Orthorhombic SrCd4Se2S3 from first principles

SrCd4Se2S3 was built from SrPb4Se5 (Immm) by replacing 60% of the Se by S in an ordered pattern, then replacing Pb by Cd.

We optimised the atoms and lattice with plane-wave r2SCAN in our DFT code, keeping the symmetry. We then ran G0W0@HSE06 (VASP) on the result. For comparison we relaxed it with PBEsol (our DFT code).

Computing times, on virtual CPUs of a shared AMD EPYC server
Method | k-points | One run
r2SCAN (our DFT code) | 6×6×6 | 92 s on 1 CPU
PBEsol (our DFT code) | 6×6×6 | 56 s on 1 CPU
r2SCAN+rVV10+SOC (our DFT code) | 6×6×6 | 2.1 min on 4 CPUs
HSE06 (our DFT code) | 4×4×4 | 80 s on 2 CPUs
HISS (our DFT code) | 4×4×4 | 76 s on 2 CPUs
G0W0@HSE06 (VASP) | 2×2×2 | not given
evGW0@PBEsol (VASP) | 2×2×2 | not given
One run is the wall time to compute the 10-atom cell from scratch, at fixed geometry with those k-points, plus any analysis of its bands, orbitals and charges, which differs between methods.

A machine-learned potential finds that this structure, once disturbed, distorts and gains at least 85 meV per atom. The G0W0@HSE06 gap is rough, as its basis and k-mesh aren't fully converged. The formation energy's elemental references include the S8 molecule.

Orthorhombic, Immm (No. 71), with a = 4.002 Å, b = 5.696 Å, c = 19.981 Å
S 2d (0, 1/2, 0), 4j (0, 1/2, 0.1977)
Se 4j (1/2, 0, 0.1136)
Sr 2a (0, 0, 0)
Cd 4i (0, 0, 0.2099), 4i (0, 0, 0.3986)

Band gap (eV): r2SCAN gives 0.77, G0W0@HSE06 gives 1.42, PBEsol gives 0.25
Formation energy (eV/atom): r2SCAN gives −1.008, PBEsol gives −0.806
Volume per atom (Å³): r2SCAN gives 22.77, PBEsol gives 22.04
Bulk modulus (GPa): PBEsol gives 69
Harmonic-mean electron mass (m_e): r2SCAN gives 0.359

In r2SCAN the gap is indirect; the valence edge is mainly Se p and S p; the conduction edge is mainly Cd s. The self-consistent evGW0@PBEsol in the program VASP gives a band gap of 1.01 eV. VdW-DF2 in the program VASP disagrees on the volume per atom, giving 25.46 Å³.

At 0 K, r2SCAN finds it unstable, with imaginary vibration at the zone centre (down to 76i cm⁻¹).